Relaxed structures: PtAg3

Hydrostatic pressure was applied to PtAg3. The atoms and the lattice relaxed at each pressure.

PtAg3 (Pm-3m), relaxed in SCAN (GPAW):
{"group": "Pm-3m", "cell": {"a": 4.036}, "sites": [["Ag", "3c", 0, 0.5, 0.5], ["Pt", "1a", 0, 0, 0]]}

PtAg3 (Pm-3m), at 2 GPa, relaxed in r2SCAN (our DFT code):
{"group": "Pm-3m", "cell": {"a": 4.033}, "sites": [["Ag", "3c", 0, 0.5, 0.5], ["Pt", "1a", 0, 0, 0]]}

PtAg3 (Pm-3m), at 2 GPa, relaxed in PBEsol (Quantum ESPRESSO):
{"group": "Pm-3m", "cell": {"a": 3.994}, "sites": [["Ag", "3c", 0, 0.5, 0.5], ["Pt", "1a", 0, 0, 0]]}

PtAg3 (Pm-3m), at 2 GPa, relaxed in LDA (our DFT code):
{"group": "Pm-3m", "cell": {"a": 3.952}, "sites": [["Ag", "3c", 0, 0.5, 0.5], ["Pt", "1a", 0, 0, 0]]}

PtAg3 (Pm-3m), at 2 GPa, relaxed in OFR2 (VASP):
{"group": "Pm-3m", "cell": {"a": 4.002}, "sites": [["Ag", "3c", 0, 0.5, 0.5], ["Pt", "1a", 0, 0, 0]]}

PtAg3 (Pm-3m), at 2 GPa, relaxed in SCAN (GPAW):
{"group": "Pm-3m", "cell": {"a": 4.017}, "sites": [["Ag", "3c", 0, 0.5, 0.5], ["Pt", "1a", 0, 0, 0]]}

PtAg3 (Pm-3m), at 2 GPa, relaxed in HSE06 (our DFT code):
{"group": "Pm-3m", "cell": {"a": 4.048}, "sites": [["Ag", "3c", 0, 0.5, 0.5], ["Pt", "1a", 0, 0, 0]]}

PtAg3 (Pm-3m), at 2 GPa, relaxed in vdW-DF2 (SIESTA):
{"group": "Pm-3m", "cell": {"a": 4.226}, "sites": [["Ag", "3c", 0, 0.5, 0.5], ["Pt", "1a", 0, 0, 0]]}

PtAg3 (Pm-3m), at 4 GPa, relaxed in LDA (our DFT code):
{"group": "Pm-3m", "cell": {"a": 3.939}, "sites": [["Ag", "3c", 0, 0.5, 0.5], ["Pt", "1a", 0, 0, 0]]}

PtAg3 (Pm-3m), at 4 GPa, relaxed in OFR2 (VASP):
{"group": "Pm-3m", "cell": {"a": 3.986}, "sites": [["Ag", "3c", 0, 0.5, 0.5], ["Pt", "1a", 0, 0, 0]]}

PtAg3 (Pm-3m), at 4 GPa, relaxed in SCAN (GPAW):
{"group": "Pm-3m", "cell": {"a": 4.001}, "sites": [["Ag", "3c", 0, 0.5, 0.5], ["Pt", "1a", 0, 0, 0]]}

PtAg3 (Pm-3m), at 4 GPa, relaxed in HSE06 (our DFT code):
{"group": "Pm-3m", "cell": {"a": 4.028}, "sites": [["Ag", "3c", 0, 0.5, 0.5], ["Pt", "1a", 0, 0, 0]]}

PtAg3 (Pm-3m), at 4 GPa, relaxed in vdW-DF2 (SIESTA):
{"group": "Pm-3m", "cell": {"a": 4.195}, "sites": [["Ag", "3c", 0, 0.5, 0.5], ["Pt", "1a", 0, 0, 0]]}

PtAg3 (Pm-3m), at 8 GPa, relaxed in LDA (our DFT code):
{"group": "Pm-3m", "cell": {"a": 3.913}, "sites": [["Ag", "3c", 0, 0.5, 0.5], ["Pt", "1a", 0, 0, 0]]}

PtAg3 (Pm-3m), at 8 GPa, relaxed in OFR2 (VASP):
{"group": "Pm-3m", "cell": {"a": 3.957}, "sites": [["Ag", "3c", 0, 0.5, 0.5], ["Pt", "1a", 0, 0, 0]]}

PtAg3 (Pm-3m), at 8 GPa, relaxed in SCAN (GPAW):
{"group": "Pm-3m", "cell": {"a": 3.97}, "sites": [["Ag", "3c", 0, 0.5, 0.5], ["Pt", "1a", 0, 0, 0]]}

PtAg3 (Pm-3m), at 8 GPa, relaxed in HSE06 (our DFT code):
{"group": "Pm-3m", "cell": {"a": 3.994}, "sites": [["Ag", "3c", 0, 0.5, 0.5], ["Pt", "1a", 0, 0, 0]]}

PtAg3 (Pm-3m), at 8 GPa, relaxed in vdW-DF2 (SIESTA):
{"group": "Pm-3m", "cell": {"a": 4.15}, "sites": [["Ag", "3c", 0, 0.5, 0.5], ["Pt", "1a", 0, 0, 0]]}
